Relaxed structures: Si3Ge5

The amount of P in Si3Ge5 was varied, by putting it in place of one Ge atom (site 3 of 5) in cells of 32 and 8 atoms. In each cell the atoms and the lattice relaxed.

P substituting for Ge (site 3 of 5) in Si3Ge5 (P3m1), 5% P, spin-polarized, relaxed in PBEsol (GPAW):
{"group": "P3m1", "cell": {"a": 7.891, "c": 12.811}, "sites": [["Ge", "1b", "1/3", "2/3", 0.5908], ["Ge", "1b", "1/3", "2/3", 0.9102], ["Ge", "1c", "2/3", "1/3", 0.6509], ["Ge", "1c", "2/3", "1/3", 0.847], ["Ge", "3d", 0.0045, 0.5023, 0.3409], ["Ge", "3d", 0.166, 0.3321, 0.847], ["Ge", "3d", 0.1663, 0.3326, 0.6552], ["Ge", "3d", 0.3298, 0.1649, 0.5869], ["Ge", "3d", 0.3322, 0.1661, 0.9141], ["P", "1a", 0, 0, 0.3428], ["Si", "1a", 0, 0, 0.1598], ["Si", "1b", "1/3", "2/3", 0.0964], ["Si", "1b", "1/3", "2/3", 0.4051], ["Si", "3d", 0.0023, 0.5012, 0.153], ["Si", "3d", 0.3286, 0.1643, 0.3996], ["Si", "3d", 0.333, 0.1665, 0.1022]]}

P substituting for Ge (site 3 of 5) in Si3Ge5 (P3m1), 20% P, spin-polarized, relaxed in PBEsol (GPAW):
8
Lattice="1.9867 0 3.4411 1.9867 0 -3.4411 0 12.3418 0" pbc="T T T"
Si 1.987 1.987 -1.147
P 1.987 4.253 -1.147
Si 0 1.382 0
Si 0 4.777 0
Ge 0 7.174 0
Ge 0 11.312 0
Ge 1.987 8.005 1.147
Ge 1.987 10.477 1.147
